Relaxed structures: V2Pt2SSe7

In V2Pt2SSe7, one Se atom in 14 (site 2 of 7) was replaced by Te or I. All runs used one cell of 24 atoms, in which the atoms and the lattice relaxed.

V2Pt2SSe7 (Pm), spin-polarized, relaxed in r2SCAN+D3(BJ):
{"group": "Pm", "cell": {"a": 5.91, "b": 3.574, "c": 11.91, "beta": 90.28}, "sites": [["Pt", "1a", 0.0367, 0, 0.0083], ["Pt", "1b", 0.4642, 0.5, 0.4929], ["S", "1b", 0.1745, 0.5, 0.1313], ["Se", "1a", 0.3237, 0, 0.3572], ["Se", "1a", 0.3635, 0, 0.8695], ["Se", "1a", 0.6568, 0, 0.6027], ["Se", "1a", 0.6744, 0, 0.1175], ["Se", "1b", 0.1388, 0.5, 0.6325], ["Se", "1b", 0.8269, 0.5, 0.3848], ["Se", "1b", 0.8432, 0.5, 0.8998], ["V", "1a", 0.0402, 0, 0.4966], ["V", "1b", 0.4571, 0.5, 0.0068]]}

V2Pt2SSe7 (Pm), spin-polarized, relaxed in rVV10:
{"group": "Pm", "cell": {"a": 6.059, "b": 3.619, "c": 11.79, "beta": 90.17}, "sites": [["Pt", "1a", 0.0346, 0, 0.0062], ["Pt", "1b", 0.4661, 0.5, 0.495], ["S", "1b", 0.1749, 0.5, 0.1327], ["Se", "1a", 0.3226, 0, 0.3548], ["Se", "1a", 0.3661, 0, 0.8651], ["Se", "1a", 0.6631, 0, 0.6088], ["Se", "1a", 0.6711, 0, 0.1187], ["Se", "1b", 0.137, 0.5, 0.6373], ["Se", "1b", 0.83, 0.5, 0.3837], ["Se", "1b", 0.8373, 0.5, 0.8936], ["V", "1a", 0.0435, 0, 0.4978], ["V", "1b", 0.4536, 0.5, 0.0063]]}

Te substituting for Se (site 2 of 7) in V2Pt2SSe7 (Pm), 1 in 14, spin-polarized, relaxed in r2SCAN+D3(BJ):
24
Lattice="-5.9275 3.592 -0.011 5.9275 3.592 0.011 -0.0203 -3.592 -12.0381" pbc="T T T"
Se 0.86 -1.795 -10.905
Se 0.86 1.795 -10.905
Se 3.728 0 -10.532
Te -2.227 0 -10.334
Se -0.78 1.805 -7.552
Se 5.147 1.787 -7.541
Se 2.078 0 -7.195
Se 2.064 3.592 -7.173
V -0.208 0 -5.949
Pt -2.725 1.797 -5.897
Pt 3.203 1.795 -5.886
V -0.212 3.592 -5.923
Se -4.883 1.8 -4.618
Se 1.044 1.792 -4.607
Se -1.898 0 -4.291
Se -1.91 3.592 -4.282
S -1.056 1.794 -1.612
S -1.056 5.39 -1.612
Se 1.886 3.592 -1.482
Se -4.003 3.592 -1.442
V -2.77 1.741 -0.166
Pt -0.264 3.592 -0.154
Pt 5.69 3.592 -0.157
V -2.77 5.443 -0.166

Te substituting for Se (site 2 of 7) in V2Pt2SSe7 (Pm), 1 in 14, spin-polarized, relaxed in rVV10:
24
Lattice="-6.0743 3.6298 -0.0123 6.0743 3.6298 0.0123 -0.0235 -3.6298 -11.9574" pbc="T T T"
Se 0.926 -1.798 -10.756
Se 0.926 1.798 -10.756
Se 3.84 0 -10.379
Te -2.332 0 -10.23
Se -0.796 -1.821 -7.563
Se -0.796 1.821 -7.563
Se 2.084 0 -7.222
Se 2.065 3.63 -7.192
V -0.24 0 -5.931
Pt -2.809 1.816 -5.885
Pt 3.265 1.813 -5.873
V -0.249 3.63 -5.902
Se -5.03 1.818 -4.583
Se 1.045 1.812 -4.57
Se -1.937 0 -4.244
Se -1.952 3.63 -4.231
S -1.091 1.802 -1.607
S -1.091 5.458 -1.607
Se 1.941 3.63 -1.497
Se -4.051 3.63 -1.428
V -2.808 1.691 -0.157
V 3.266 1.939 -0.145
Pt -0.276 3.63 -0.125
Pt 5.865 3.63 -0.129

I substituting for Se (site 2 of 7) in V2Pt2SSe7 (Pm), 1 in 14, spin-polarized, relaxed in r2SCAN+D3(BJ):
24
Lattice="-5.9896 3.5943 -0.029 5.9896 3.5943 0.029 -0.0529 -3.5943 -12.1157" pbc="T T T"
Se 0.828 -1.812 -10.984
Se 0.828 1.812 -10.984
Se 3.7 0 -10.562
I -2.176 0 -10.49
Se -0.813 1.813 -7.561
Se 5.177 1.781 -7.532
Se 2.093 0 -7.196
Se 2.086 3.594 -7.184
V -0.214 0 -5.971
Pt -2.768 1.798 -5.916
Pt 3.221 1.796 -5.887
V -0.214 3.594 -5.932
Se -4.945 1.808 -4.661
Se 1.044 1.786 -4.632
Se -1.914 0 -4.32
Se -1.938 3.594 -4.304
Se 1.917 3.594 -1.704
S -1.076 1.839 -1.559
S -1.076 5.35 -1.559
Se -4.065 3.594 -1.416
Pt -0.094 3.594 -0.257
V 3.066 2.048 -0.178
V 3.066 5.141 -0.178
Pt 5.714 3.594 -0.136

I substituting for Se (site 2 of 7) in V2Pt2SSe7 (Pm), 1 in 14, spin-polarized, relaxed in rVV10:
24
Lattice="-6.1183 3.6522 -0.0406 6.1183 3.6522 0.0406 -0.078 -3.6522 -12.0129" pbc="T T T"
Se 0.846 -1.842 -10.839
Se 0.846 1.842 -10.839
Se 3.726 0 -10.41
I -2.277 0 -10.348
Se -0.819 1.847 -7.549
Se 5.299 1.806 -7.508
Se 2.104 0 -7.188
Se 2.092 3.652 -7.168
V -0.239 0 -5.943
Pt -2.841 1.827 -5.886
V -0.24 3.652 -5.887
Pt 3.277 1.825 -5.845
Se -5.079 1.837 -4.612
Se 1.039 1.815 -4.572
Se -1.944 0 -4.261
Se -1.98 3.652 -4.236
Se 1.997 3.652 -1.713
S -1.118 1.876 -1.557
S -1.118 5.429 -1.557
Se -4.142 3.652 -1.432
V 3.141 2.094 -0.173
Pt -0.087 3.652 -0.245
V 3.141 5.211 -0.173
Pt 5.832 3.652 -0.106
